Relaxed structures: CsNaZn2P2

In CsNaZn2P2, every Na atom was replaced by Li, K or Rb. Each began in the structure of CsNaZn2P2, and the atoms and the lattice relaxed within its symmetry.

CsNaZn2P2 (P-3m1), relaxed in PBEsol (Quantum ESPRESSO):
{"group": "P-3m1", "cell": {"a": 4.03, "c": 9.918}, "sites": [["Cs", "1a", 0, 0, 0], ["Na", "1b", 0, 0, 0.5], ["P", "2d", "1/3", "2/3", 0.715], ["Zn", "2d", "1/3", "2/3", 0.2925]]}

CsNaZn2P2 (P-3m1), relaxed in vdW-DF (SIESTA):
{"group": "P-3m1", "cell": {"a": 4.185, "c": 10.047}, "sites": [["Cs", "1a", 0, 0, 0], ["Na", "1b", 0, 0, 0.5], ["P", "2d", "1/3", "2/3", 0.7145], ["Zn", "2d", "1/3", "2/3", 0.2996]]}

CsLiZn2P2 (P-3m1), relaxed in PBEsol (Quantum ESPRESSO):
{"group": "P-3m1", "cell": {"a": 4.061, "c": 8.583}, "sites": [["Cs", "1a", 0, 0, 0], ["Li", "1b", 0, 0, 0.5], ["P", "2d", "1/3", "2/3", 0.6895], ["Zn", "2d", "1/3", "2/3", 0.3598]]}

CsLiZn2P2 (P-3m1), relaxed in vdW-DF (SIESTA):
{"group": "P-3m1", "cell": {"a": 4.191, "c": 8.981}, "sites": [["Cs", "1a", 0, 0, 0], ["Li", "1b", 0, 0, 0.5], ["P", "2d", "1/3", "2/3", 0.6926], ["Zn", "2d", "1/3", "2/3", 0.353]]}

CsKZn2P2 (P-3m1), relaxed in PBEsol (Quantum ESPRESSO):
{"group": "P-3m1", "cell": {"a": 4.049, "c": 10.708}, "sites": [["Cs", "1a", 0, 0, 0], ["K", "1b", 0, 0, 0.5], ["P", "2d", "1/3", "2/3", 0.7341], ["Zn", "2d", "1/3", "2/3", 0.2669]]}

CsKZn2P2 (P-3m1), relaxed in vdW-DF (SIESTA):
{"group": "P-3m1", "cell": {"a": 4.215, "c": 10.908}, "sites": [["Cs", "1a", 0, 0, 0], ["K", "1b", 0, 0, 0.5], ["P", "2d", "1/3", "2/3", 0.7342], ["Zn", "2d", "1/3", "2/3", 0.2698]]}

CsRbZn2P2 (P-3m1), relaxed in vdW-DF (SIESTA):
{"group": "P-3m1", "cell": {"a": 4.228, "c": 11.241}, "sites": [["Cs", "1a", 0, 0, 0], ["P", "2d", "1/3", "2/3", 0.7419], ["Rb", "1b", 0, 0, 0.5], ["Zn", "2d", "1/3", "2/3", 0.2598]]}
